Relaxed structures: Pt5NiAs

In Pt5NiAs, every Pt atom was replaced by Ir or Au. Each began in the structure of Pt5NiAs, and the atoms and the lattice relaxed within its symmetry.

Pt5NiAs (P4/mmm), spin-polarized, relaxed in PBEsol (our DFT code):
{"group": "P4/mmm", "cell": {"a": 3.853, "c": 7.166}, "sites": [["As", "1d", 0.5, 0.5, 0.5], ["Ni", "1a", 0, 0, 0], ["Pt", "1c", 0.5, 0.5, 0], ["Pt", "4i", 0, 0.5, 0.2705]]}

Pt5NiAs (P4/mmm), spin-polarized, relaxed in BEEF-vdW (VASP):
{"group": "P4/mmm", "cell": {"a": 3.937, "c": 7.273}, "sites": [["As", "1d", 0.5, 0.5, 0.5], ["Ni", "1a", 0, 0, 0], ["Pt", "1c", 0.5, 0.5, 0], ["Pt", "4i", 0, 0.5, 0.2724]]}

Pt5NiAs (P4/mmm), spin-polarized, relaxed in r2SCAN+rVV10 (our DFT code):
{"group": "P4/mmm", "cell": {"a": 3.87, "c": 7.149}, "sites": [["As", "1d", 0.5, 0.5, 0.5], ["Ni", "1a", 0, 0, 0], ["Pt", "1c", 0.5, 0.5, 0], ["Pt", "4i", 0, 0.5, 0.2715]]}

Au5NiAs (P4/mmm), relaxed in PBEsol (our DFT code):
{"group": "P4/mmm", "cell": {"a": 3.985, "c": 7.61}, "sites": [["As", "1d", 0.5, 0.5, 0.5], ["Au", "1c", 0.5, 0.5, 0], ["Au", "4i", 0, 0.5, 0.2567], ["Ni", "1a", 0, 0, 0]]}

Au5NiAs (P4/mmm), relaxed in BEEF-vdW (VASP):
{"group": "P4/mmm", "cell": {"a": 4.151, "c": 7.653}, "sites": [["As", "1d", 0.5, 0.5, 0.5], ["Au", "1c", 0.5, 0.5, 0], ["Au", "4i", 0, 0.5, 0.2575], ["Ni", "1a", 0, 0, 0]]}

Au5NiAs (P4/mmm), relaxed in r2SCAN+rVV10 (our DFT code):
{"group": "P4/mmm", "cell": {"a": 4.022, "c": 7.546}, "sites": [["As", "1d", 0.5, 0.5, 0.5], ["Au", "1c", 0.5, 0.5, 0], ["Au", "4i", 0, 0.5, 0.2573], ["Ni", "1a", 0, 0, 0]]}
